Relaxed structures: MoNi4

Films of MoNi4 with (001) faces were cut to different thicknesses. Each has the bulk's composition, and bare surfaces. The in-plane lattice was held at the bulk's, and all atoms relaxed.

The (001) surface of MoNi4 (I4/m), 3.5 Å film, relaxed in PBEsol (Quantum ESPRESSO):
10
Lattice="5.6502 0 0 0 5.6502 0 0 0 14.7557" pbc="T T F"
Ni 1.702 0.534 6.558
Ni 5.116 1.702 6.558
Mo 2.825 2.825 6.633
Ni 0.534 3.948 6.558
Ni 3.948 5.116 6.558
Mo 0 0 8.123
Ni 3.36 1.123 8.198
Ni 1.123 2.291 8.198
Ni 4.527 3.36 8.198
Ni 2.291 4.527 8.198

The (001) surface of MoNi4 (I4/m), 5.3 Å film, relaxed in PBEsol (Quantum ESPRESSO):
15
Lattice="5.6502 0 0 0 5.6502 0 0 0 16.5114" pbc="T T F"
Ni 1.71 0.569 6.566
Ni 5.081 1.71 6.566
Mo 2.825 2.825 6.553
Ni 0.569 3.94 6.566
Ni 3.94 5.081 6.566
Mo 0 0 8.256
Ni 3.32 1.141 8.256
Ni 1.141 2.33 8.256
Ni 4.51 3.32 8.256
Ni 2.33 4.51 8.256
Ni 1.71 0.569 9.946
Ni 5.081 1.71 9.946
Ni 0.569 3.94 9.946
Ni 3.94 5.081 9.946
Mo 2.825 2.825 9.958

The (001) surface of MoNi4 (I4/m), 7.0 Å film, relaxed in PBEsol (Quantum ESPRESSO):
20
Lattice="5.6502 0 0 0 5.6502 0 0 0 18.2671" pbc="T T F"
Ni 1.722 0.582 6.555
Ni 5.068 1.722 6.555
Mo 2.825 2.825 6.599
Ni 0.582 3.929 6.555
Ni 3.929 5.068 6.555
Mo 0 0 8.184
Ni 3.357 1.133 8.253
Ni 1.133 2.294 8.253
Ni 4.518 3.357 8.253
Ni 2.294 4.518 8.253
Ni 1.693 0.532 10.014
Ni 5.119 1.693 10.014
Ni 0.532 3.958 10.014
Ni 3.958 5.119 10.014
Mo 2.825 2.825 10.083
Mo 0 0 11.668
Ni 3.407 1.104 11.712
Ni 1.104 2.243 11.712
Ni 4.547 3.407 11.712
Ni 2.243 4.547 11.712
